Relaxed structures: NaCdPS4

In NaCdPS4, every Na atom was replaced by Li, K or Ag. Each began in the structure of NaCdPS4, and the atoms and the lattice relaxed within its symmetry.

NaCdPS4 (I-4), relaxed in HSE06 (VASP):
{"group": "I-4", "cell": {"a": 6.409, "c": 9.196}, "sites": [["Cd", "2b", 0, 0, 0.5], ["Na", "2a", 0, 0, 0], ["P", "2d", 0, 0.5, 0.75], ["S", "8g", 0.1825, 0.2939, 0.6388]]}

LiCdPS4 (I-4), relaxed in HSE06 (VASP):
{"group": "I-4", "cell": {"a": 6.0, "c": 9.233}, "sites": [["Cd", "2b", 0, 0, 0.5], ["Li", "2a", 0, 0, 0], ["P", "2d", 0, 0.5, 0.75], ["S", "8g", 0.1984, 0.7141, 0.8629]]}

KCdPS4 (I-4), unstable to distortion according to a learned potential, relaxed in PBEsol (Quantum ESPRESSO):
{"group": "I-4", "cell": {"a": 6.811, "c": 8.788}, "sites": [["Cd", "2b", 0, 0, 0.5], ["K", "2a", 0, 0, 0], ["P", "2d", 0, 0.5, 0.75], ["S", "8g", 0.1563, 0.2851, 0.6388]]}

KCdPS4 (I-4), unstable to distortion according to a learned potential, relaxed in r2SCAN (VASP):
{"group": "I-4", "cell": {"a": 6.886, "c": 8.83}, "sites": [["Cd", "2b", 0, 0, 0.5], ["K", "2a", 0, 0, 0], ["P", "2d", 0, 0.5, 0.75], ["S", "8g", 0.152, 0.2895, 0.6366]]}

AgCdPS4 (I-4), relaxed in PBEsol (Quantum ESPRESSO):
{"group": "I-4", "cell": {"a": 5.862, "c": 9.536}, "sites": [["Ag", "2a", 0, 0, 0], ["Cd", "2b", 0, 0, 0.5], ["P", "2d", 0, 0.5, 0.75], ["S", "8g", 0.2138, 0.7202, 0.855]]}

AgCdPS4 (I-4), held on the lattice of NaCdPS4, relaxed in HSE06 (VASP):
{"group": "I-4", "cell": {"a": 6.41, "c": 9.193}, "sites": [["Ag", "2a", 0, 0, 0], ["Cd", "2b", 0, 0, 0.5], ["P", "2d", 0, 0.5, 0.75], ["S", "8g", 0.1915, 0.3046, 0.6341]]}

AgCdPS4 (I-4), held on the lattice of NaCdPS4, relaxed in PBEsol (Quantum ESPRESSO):
{"group": "I-4", "cell": {"a": 6.373, "c": 8.996}, "sites": [["Ag", "2a", 0, 0, 0], ["Cd", "2b", 0, 0, 0.5], ["P", "2d", 0, 0.5, 0.75], ["S", "8g", 0.1957, 0.6991, 0.8679]]}

AgCdPS4 (I-4), held on the lattice of NaCdPS4, relaxed in r2SCAN (VASP):
{"group": "I-4", "cell": {"a": 6.417, "c": 9.05}, "sites": [["Ag", "2a", 0, 0, 0], ["Cd", "2b", 0, 0, 0.5], ["P", "2d", 0, 0.5, 0.75], ["S", "8g", 0.1943, 0.3051, 0.6329]]}
